Relaxed structures: SiGe4C3

Biaxial strain was applied to SiGe4C3 in the (100) plane. Positive strain is tensile. Indices refer to the conventional cell of the ordered crystal (I-42m). The atoms and the rest of the lattice relaxed, so that the only stress is the imposed one.

SiGe4C3 (I-42m), relaxed in HSE06 (VASP):
{"group": "I-42m", "cell": {"a": 4.829, "c": 9.579}, "sites": [["C", "2b", 0, 0, 0.5], ["C", "4d", 0, 0.5, 0.25], ["Ge", "8i", 0.2243, 0.2243, 0.3662], ["Si", "2a", 0, 0, 0]]}

SiGe4C3 (I-42m), relaxed in PBEsol (Quantum ESPRESSO):
{"group": "I-42m", "cell": {"a": 4.833, "c": 9.576}, "sites": [["C", "2b", 0, 0, 0.5], ["C", "4d", 0, 0.5, 0.25], ["Ge", "8i", 0.224, 0.224, 0.366], ["Si", "2a", 0, 0, 0]]}

SiGe4C3 (I-42m), relaxed in rSCAN (GPAW):
{"group": "I-42m", "cell": {"a": 4.84, "c": 9.605}, "sites": [["C", "2b", 0, 0, 0.5], ["C", "4d", 0, 0.5, 0.25], ["Ge", "8i", 0.2247, 0.2247, 0.3664], ["Si", "2a", 0, 0, 0]]}

SiGe4C3 (I-42m), relaxed in SCAN+rVV10 (VASP):
{"group": "I-42m", "cell": {"a": 4.831, "c": 9.594}, "sites": [["C", "2b", 0, 0, 0.5], ["C", "4d", 0, 0.5, 0.25], ["Ge", "8i", 0.225, 0.225, 0.3666], ["Si", "2a", 0, 0, 0]]}

SiGe4C3 (I-42m), relaxed in vdW-DF (SIESTA):
{"group": "I-42m", "cell": {"a": 4.978, "c": 9.878}, "sites": [["C", "2b", 0, 0, 0.5], ["C", "4d", 0, 0.5, 0.25], ["Ge", "8i", 0.2257, 0.2257, 0.3669], ["Si", "2a", 0, 0, 0]]}

SiGe4C3 (I-42m), +1.5% biaxial strain in the (100) plane, relaxed in HSE06 (VASP):
{"group": "I222", "cell": {"a": 4.78, "b": 4.901, "c": 9.722}, "sites": [["C", "2c", 0, 0, 0.5], ["C", "4j", 0, 0.5, 0.2501], ["Ge", "8k", 0.2247, 0.2243, 0.3663], ["Si", "2a", 0, 0, 0]]}

SiGe4C3 (I-42m), +1.5% biaxial strain in the (100) plane, relaxed in PBEsol (Quantum ESPRESSO):
{"group": "I222", "cell": {"a": 4.781, "b": 4.905, "c": 9.72}, "sites": [["C", "2c", 0, 0, 0.5], ["C", "4j", 0, 0.5, 0.2501], ["Ge", "8k", 0.2245, 0.224, 0.3662], ["Si", "2a", 0, 0, 0]]}

SiGe4C3 (I-42m), +1.5% biaxial strain in the (100) plane, relaxed in r2SCAN (VASP):
{"group": "I222", "cell": {"a": 4.794, "b": 4.914, "c": 9.753}, "sites": [["C", "2c", 0, 0, 0.5], ["C", "4j", 0, 0.5, 0.25], ["Ge", "8k", 0.2254, 0.2248, 0.3666], ["Si", "2a", 0, 0, 0]]}

SiGe4C3 (I-42m), +1.5% biaxial strain in the (100) plane, relaxed in rSCAN (GPAW):
{"group": "I222", "cell": {"a": 4.79, "b": 4.912, "c": 9.75}, "sites": [["C", "2c", 0, 0, 0.5], ["C", "4j", 0, 0.5, 0.2501], ["Ge", "8k", 0.2252, 0.2247, 0.3665], ["Si", "2a", 0, 0, 0]]}

SiGe4C3 (I-42m), +1.5% biaxial strain in the (100) plane, relaxed in SCAN+rVV10 (VASP):
{"group": "I222", "cell": {"a": 4.781, "b": 4.903, "c": 9.738}, "sites": [["C", "2c", 0, 0, 0.5], ["C", "4j", 0, 0.5, 0.2501], ["Ge", "8k", 0.2259, 0.2247, 0.3669], ["Si", "2a", 0, 0, 0]]}

SiGe4C3 (I-42m), +1.5% biaxial strain in the (100) plane, relaxed in vdW-DF (SIESTA):
{"group": "I222", "cell": {"a": 4.934, "b": 5.052, "c": 10.026}, "sites": [["C", "2c", 0, 0, 0.5], ["C", "4j", 0, 0.5, 0.25], ["Ge", "8k", 0.2262, 0.2258, 0.3671], ["Si", "2a", 0, 0, 0]]}

SiGe4C3 (I-42m), +3% biaxial strain in the (100) plane, relaxed in HSE06 (VASP):
{"group": "I222", "cell": {"a": 4.73, "b": 4.974, "c": 9.866}, "sites": [["C", "2c", 0, 0, 0.5], ["C", "4j", 0, 0.5, 0.2501], ["Ge", "8k", 0.2252, 0.2243, 0.3665], ["Si", "2a", 0, 0, 0]]}

SiGe4C3 (I-42m), +3% biaxial strain in the (100) plane, relaxed in PBEsol (Quantum ESPRESSO):
{"group": "I222", "cell": {"a": 4.729, "b": 4.978, "c": 9.864}, "sites": [["C", "2c", 0, 0, 0.5], ["C", "4j", 0, 0.5, 0.2501], ["Ge", "8k", 0.225, 0.224, 0.3663], ["Si", "2a", 0, 0, 0]]}

SiGe4C3 (I-42m), +3% biaxial strain in the (100) plane, relaxed in r2SCAN (VASP):
{"group": "I222", "cell": {"a": 4.745, "b": 4.987, "c": 9.897}, "sites": [["C", "2c", 0, 0, 0.5], ["C", "4j", 0, 0.5, 0.25], ["Ge", "8k", 0.2259, 0.2248, 0.3668], ["Si", "2a", 0, 0, 0]]}

SiGe4C3 (I-42m), +3% biaxial strain in the (100) plane, relaxed in rSCAN (GPAW):
{"group": "I222", "cell": {"a": 4.74, "b": 4.985, "c": 9.894}, "sites": [["C", "2c", 0, 0, 0.5], ["C", "4j", 0, 0.5, 0.2501], ["Ge", "8k", 0.2257, 0.2246, 0.3667], ["Si", "2a", 0, 0, 0]]}

SiGe4C3 (I-42m), +3% biaxial strain in the (100) plane, relaxed in SCAN+rVV10 (VASP):
{"group": "I222", "cell": {"a": 4.732, "b": 4.976, "c": 9.882}, "sites": [["C", "2c", 0, 0, 0.5], ["C", "4j", 0, 0.5, 0.2501], ["Ge", "8k", 0.2265, 0.2247, 0.3668], ["Si", "2a", 0, 0, 0]]}

SiGe4C3 (I-42m), +3% biaxial strain in the (100) plane, relaxed in vdW-DF (SIESTA):
{"group": "I222", "cell": {"a": 4.891, "b": 5.127, "c": 10.174}, "sites": [["C", "2c", 0, 0, 0.5], ["C", "4j", 0, 0.5, 0.2501], ["Ge", "8k", 0.2268, 0.2256, 0.3672], ["Si", "2a", 0, 0, 0]]}

SiGe4C3 (I-42m), +4.5% biaxial strain in the (100) plane, relaxed in HSE06 (VASP):
{"group": "I222", "cell": {"a": 4.68, "b": 5.046, "c": 10.009}, "sites": [["C", "2c", 0, 0, 0.5], ["C", "4j", 0, 0.5, 0.25], ["Ge", "8k", 0.2258, 0.2242, 0.3666], ["Si", "2a", 0, 0, 0]]}

SiGe4C3 (I-42m), +4.5% biaxial strain in the (100) plane, relaxed in PBEsol (Quantum ESPRESSO):
{"group": "I222", "cell": {"a": 4.675, "b": 5.05, "c": 10.007}, "sites": [["C", "2c", 0, 0, 0.5], ["C", "4j", 0, 0.5, 0.2501], ["Ge", "8k", 0.2255, 0.2239, 0.3665], ["Si", "2a", 0, 0, 0]]}

SiGe4C3 (I-42m), +4.5% biaxial strain in the (100) plane, relaxed in r2SCAN (VASP):
{"group": "I222", "cell": {"a": 4.695, "b": 5.06, "c": 10.041}, "sites": [["C", "2c", 0, 0, 0.5], ["C", "4j", 0, 0.5, 0.25], ["Ge", "8k", 0.2265, 0.2247, 0.3669], ["Si", "2a", 0, 0, 0]]}

SiGe4C3 (I-42m), +4.5% biaxial strain in the (100) plane, relaxed in rSCAN (GPAW):
{"group": "I222", "cell": {"a": 4.69, "b": 5.058, "c": 10.038}, "sites": [["C", "2c", 0, 0, 0.5], ["C", "4j", 0, 0.5, 0.25], ["Ge", "8k", 0.2263, 0.2245, 0.3668], ["Si", "2a", 0, 0, 0]]}

SiGe4C3 (I-42m), +4.5% biaxial strain in the (100) plane, relaxed in SCAN+rVV10 (VASP):
{"group": "I222", "cell": {"a": 4.683, "b": 5.048, "c": 10.026}, "sites": [["C", "2c", 0, 0, 0.5], ["C", "4j", 0, 0.5, 0.2499], ["Ge", "8k", 0.2269, 0.2252, 0.3668], ["Si", "2a", 0, 0, 0]]}

SiGe4C3 (I-42m), +4.5% biaxial strain in the (100) plane, relaxed in vdW-DF (SIESTA):
{"group": "I222", "cell": {"a": 4.848, "b": 5.202, "c": 10.322}, "sites": [["C", "2c", 0, 0, 0.5], ["C", "4j", 0, 0.5, 0.25], ["Ge", "8k", 0.2274, 0.2255, 0.3673], ["Si", "2a", 0, 0, 0]]}

SiGe4C3 (I-42m), +4.5% biaxial strain in the (100) plane, other dimensions held, relaxed in HSE06 (VASP):
{"group": "I222", "cell": {"a": 4.829, "b": 5.046, "c": 10.009}, "sites": [["C", "2c", 0, 0, 0.5], ["C", "4j", 0, 0.5, 0.25], ["Ge", "8k", 0.2258, 0.2246, 0.3668], ["Si", "2a", 0, 0, 0]]}

SiGe4C3 (I-42m), +4.5% biaxial strain in the (100) plane, other dimensions held, relaxed in PBEsol (Quantum ESPRESSO):
{"group": "I222", "cell": {"a": 4.833, "b": 5.05, "c": 10.007}, "sites": [["C", "2c", 0, 0, 0.5], ["C", "4j", 0, 0.5, 0.25], ["Ge", "8k", 0.2254, 0.2243, 0.3667], ["Si", "2a", 0, 0, 0]]}

SiGe4C3 (I-42m), +4.5% biaxial strain in the (100) plane, other dimensions held, relaxed in r2SCAN (VASP):
{"group": "I222", "cell": {"a": 4.842, "b": 5.06, "c": 10.041}, "sites": [["C", "2c", 0, 0, 0.5], ["C", "4j", 0, 0.5, 0.2499], ["Ge", "8k", 0.2264, 0.2251, 0.3671], ["Si", "2a", 0, 0, 0]]}

SiGe4C3 (I-42m), +4.5% biaxial strain in the (100) plane, other dimensions held, relaxed in rSCAN (GPAW):
{"group": "I222", "cell": {"a": 4.84, "b": 5.058, "c": 10.038}, "sites": [["C", "2c", 0, 0, 0.5], ["C", "4j", 0, 0.5, 0.2499], ["Ge", "8k", 0.2262, 0.2249, 0.367], ["Si", "2a", 0, 0, 0]]}

SiGe4C3 (I-42m), +4.5% biaxial strain in the (100) plane, other dimensions held, relaxed in SCAN+rVV10 (VASP):
{"group": "I222", "cell": {"a": 4.831, "b": 5.048, "c": 10.026}, "sites": [["C", "2c", 0, 0, 0.5], ["C", "4j", 0, 0.5, 0.2499], ["Ge", "8k", 0.2264, 0.2255, 0.3671], ["Si", "2a", 0, 0, 0]]}

SiGe4C3 (I-42m), +4.5% biaxial strain in the (100) plane, other dimensions held, relaxed in vdW-DF (SIESTA):
{"group": "I222", "cell": {"a": 4.978, "b": 5.202, "c": 10.322}, "sites": [["C", "2c", 0, 0, 0.5], ["C", "4j", 0, 0.5, 0.2498], ["Ge", "8k", 0.2272, 0.2259, 0.3675], ["Si", "2a", 0, 0, 0]]}
